Computed properties of Ga5AlP3As3 (Pmm2)

The starting structure is that of GaAs (F-43m), with 1/6 of the Ga replaced by Al and 1/2 of the As replaced by P in one ordered arrangement.

How was it computed?
The geometry is from PBEsol (VASP, 450 eV cutoff) under symmetry constraints. Single-point runs followed with the hybrid HSE06@PBE (GPAW). Values from the machine-learned potential PET-OMat-S follow a separate relaxation.

Computing times, on virtual CPUs of a shared server
Method | k-points | One run
PBEsol (VASP) | 6×6×2 | not given
r2SCAN (GPAW) | 6×6×2 | 2.9 min on 4 CPUs
HSE06@PBE (GPAW) | 4×4×1 | 64 s on 2 CPUs
PET-OMat-S | n/a | under 1 s on 1 CPU
One run is the wall time to compute the 12-atom cell from scratch, at fixed geometry with those k-points, plus any analysis of its bands, orbitals and charges, which differs between methods.

The HSE06@PBE k-mesh misses a band edge, which was reached by a step of 0.56 eV along the PBEsol bands. The formation energy's elemental references include orthorhombic P.

Where are the atoms?
data_Ga5AlP3As3
_symmetry_space_group_name_H-M 'Pmm2'
_symmetry_Int_Tables_number 25
_cell_length_a 3.928
_cell_length_b 3.928
_cell_length_c 16.634
_cell_angle_alpha 90
_cell_angle_beta 90
_cell_angle_gamma 90
loop_
_atom_site_label
_atom_site_fract_x
_atom_site_fract_y
_atom_site_fract_z
Al1 0 0 0.3302
P1 0 0.5 0.7564
P2 0.5 0 0.9165
P3 0 0.5 0.0766
Ga1 0 0 0.9965
Ga2 0.5 0.5 0.1566
Ga3 0.5 0.5 0.5038
Ga4 0 0 0.6764
Ga5 0.5 0.5 0.8365
As1 0.5 0 0.2433
As2 0 0.5 0.4171
As3 0.5 0 0.59

What does the calculation predict?
Property | Method and value
Band gap (eV) | PBEsol gives 1.22, HSE06@PBE gives 2.03
Formation energy (eV/atom) | PBEsol gives −0.368, PET-OMat-S gives −0.393
Volume per atom (Å³) | PBEsol gives 21.38, PET-OMat-S gives 22.25
Bulk modulus (GPa) | PBEsol gives 77, PET-OMat-S gives 68

In PBEsol the gap is nearly direct; the valence edge is mainly As p and P p.

What is known of its stability?
At 0 K, PBEsol finds no imaginary vibration at the zone centre.